Relaxed structures: CdIn2O4

One point defect at a time was put into CdIn2O4: Cd vacancy; In vacancy (6-fold site); O interstitial. The perfect cell has 28 atoms. Its lattice was held, and the atoms relaxed.

CdIn2O4 (Imma), relaxed in PBEsol (VASP):
{"group": "Imma", "cell": {"a": 6.377, "b": 6.576, "c": 9.236}, "sites": [["Cd", "4d", 0.25, 0.25, 0.75], ["In", "4b", 0, 0, 0.5], ["In", "4e", 0, 0.25, 0.1347], ["O", "8h", 0, 0.0048, 0.7334], ["O", "8i", 0.2324, 0.25, 0.4984]]}

A neutral Cd vacancy in CdIn2O4 (Imma), 28-atom cell, spin-polarized, relaxed in PBEsol (VASP):
{"group": "P2/m", "cell": {"a": 6.377, "b": 6.576, "c": 9.236, "beta": 90.0}, "sites": [["Cd", "1c", 0, 0, 0.5], ["Cd", "1e", 0.5, 0.5, 0], ["Cd", "1g", 0.5, 0, 0.5], ["In", "2m", 0.2678, 0, 0.1168], ["In", "2n", 0.2564, 0.5, 0.3859], ["In", "4o", 0.2343, 0.2541, 0.7566], ["O", "2m", 0.0071, 0, 0.7552], ["O", "2m", 0.4689, 0, 0.746], ["O", "2n", 0.0168, 0.5, 0.7326], ["O", "2n", 0.4749, 0.5, 0.7452], ["O", "4o", 0.2509, 0.2403, 0.5174], ["O", "4o", 0.2676, 0.254, 0.9857]]}

A neutral In vacancy (6-fold site) in CdIn2O4 (Imma), 28-atom cell, spin-polarized, relaxed in PBEsol (VASP):
{"group": "P2/m", "cell": {"a": 6.576, "b": 6.377, "c": 9.236, "beta": 90.0}, "sites": [["Cd", "4o", 0.2331, 0.2478, 0.7401], ["In", "1b", 0, 0.5, 0], ["In", "1e", 0.5, 0.5, 0], ["In", "1g", 0.5, 0, 0.5], ["In", "2m", 0.2571, 0, 0.1253], ["In", "2n", 0.2688, 0.5, 0.3661], ["O", "2m", 0.007, 0, 0.7595], ["O", "2m", 0.4879, 0, 0.7408], ["O", "2n", 0.0079, 0.5, 0.2357], ["O", "2n", 0.477, 0.5, 0.7685], ["O", "4o", 0.2515, 0.2719, 0.9963], ["O", "4o", 0.2793, 0.2454, 0.5012]]}

A neutral O interstitial in CdIn2O4 (Imma), 28-atom cell, relaxed in PBEsol (VASP):
29
Lattice="-6.3765 0 0 0 -6.576 0 0 0 9.2362" pbc="T T T"
O -1.706 -4.904 0.068
In -3.212 -0.016 0.12
In -0.023 -1.618 1.229
O -3.22 -6.513 2.228
O -3.222 -3.279 2.152
Cd -4.833 -4.89 2.256
Cd -1.62 -4.897 2.328
O -0.021 -6.528 2.447
O -0.03 -3.293 2.406
In -3.191 -1.624 3.419
In -6.358 -6.572 4.604
O -4.941 -4.874 4.553
O -1.456 -4.904 4.591
In -0.013 -3.27 4.568
O -4.93 -1.67 4.566
O -1.45 -1.659 4.576
In -3.208 -4.734 5.685
O -3.365 -0.26 6.179
O -0.042 -3.332 6.753
O -6.341 -0.07 6.753
Cd -1.575 -1.664 6.913
Cd -4.87 -1.728 6.96
O -3.201 -3.2 7.073
O -2.684 -6.1 7.34
In -0.078 -4.989 7.986
O -4.699 -4.949 9.193
In -3.2 -3.306 9.228
O -4.674 -1.625 9.235
O -1.732 -1.637 9.23
